Computed properties of LuMo5 (P4/mmm)

This crystal was modelled from ScMo5 (P4/mmm) by replacing Sc by La, then replacing La by Lu.

How was it computed?
The geometry is from PBEsol (420 eV cutoff) under symmetry constraints. Values from the machine-learned potential PET-OMat-S and r2SCAN follow a separate relaxation.

Computing times, on virtual CPUs of a shared AMD EPYC server
Method | k-points | One run
PBEsol | 13×13×4 | 37 s on 1 CPU
r2SCAN | 13×13×4 | 54 s on 1 CPU
PET-OMat-S | n/a | under 1 s on 1 CPU
One run is the wall time to compute the 6-atom cell from scratch, at fixed geometry with those k-points, plus any analysis of its bands, orbitals and charges, which differs between methods.

The density of states is a broadened average over interpolated bands, and can be 20% or more from the value at the Fermi level itself.

Where are the atoms?
The crystal is tetragonal (P4/mmm). Its primitive cell in extended XYZ format, in Å:
6
Lattice="3.1554 0 0 0 3.1554 0 0 0 9.9729" pbc="T T T"
Lu 0 0 0
Mo 1.578 1.578 4.986
Mo 0 0 3.406
Mo 0 0 6.567
Mo 1.578 1.578 1.94
Mo 1.578 1.578 8.033

What is known of its stability?
At 0 K, PBEsol finds no imaginary vibration at the zone centre. In PBEsol it is unstable against its elements.

What does the calculation predict?
Property | PBEsol | PET-OMat-S | r2SCAN
Formation energy (eV/atom) | 0.101 | 0.114 | 0.116
Volume per atom (Å³) | 16.55 | 17.15 | 16.96
Bulk modulus (GPa) | 194 | 174 | 186
Density of states at E_F (states/eV per atom) | 0.74 | n/a | 0.73
Shear modulus (GPa) | 93 | 73 | 90
Debye temperature from elasticity (K) | 380 | 340 | 375
Highest phonon at Γ (cm⁻¹) | 262 | 245 | 264

It has no band gap in PBEsol, and the states at the Fermi level are mainly Mo d.